Relaxed structures: Sc2Se2Te

Sheets with different numbers of (0001) layers were taken from layered Sc2Se2Te, stacked as in the bulk. Indices refer to the conventional cell of the ordered crystal (R-3m). Each sheet stands free in vacuum, and its atoms and in-plane lattice relaxed.

A sheet of Sc2Se2Te (R-3m), 1 layer, relaxed in rVV10:
5
Lattice="4.0135 0 0 -2.0067 3.4758 0 0 0 19.5492" pbc="T T F"
Se 0 2.317 6.499
Sc 2.007 1.159 7.762
Te 0 0 9.775
Sc 0 2.317 11.787
Se 2.007 1.159 13.05

A sheet of Sc2Se2Te (R-3m), 2 layers, relaxed in rVV10:
10
Lattice="4.0136 0 0 -2.0068 3.4759 0 0 0 29.1987" pbc="T T F"
Se 0 2.317 6.5
Sc 2.007 1.159 7.762
Te 0 0 9.775
Sc 0 2.317 11.782
Se 2.007 1.159 13.048
Se 0 0 16.151
Sc 0 2.317 17.417
Te 2.007 1.159 19.424
Sc 0 0 21.436
Se 0 2.317 22.699

A sheet of Sc2Se2Te (R-3m), 3 layers, relaxed in rVV10:
15
Lattice="4.0133 0 0 -2.0066 3.4756 0 0 0 38.8481" pbc="T T F"
Se 0 2.317 6.497
Sc 2.007 1.159 7.759
Te 0 0 9.772
Sc 0 2.317 11.78
Se 2.007 1.159 13.046
Se 0 0 16.15
Sc 0 2.317 17.417
Te 2.007 1.159 19.424
Sc 0 0 21.431
Se 0 2.317 22.698
Se 2.007 1.159 25.802
Sc 0 0 27.069
Te 0 2.317 29.076
Sc 2.007 1.159 31.089
Se 0 0 32.351
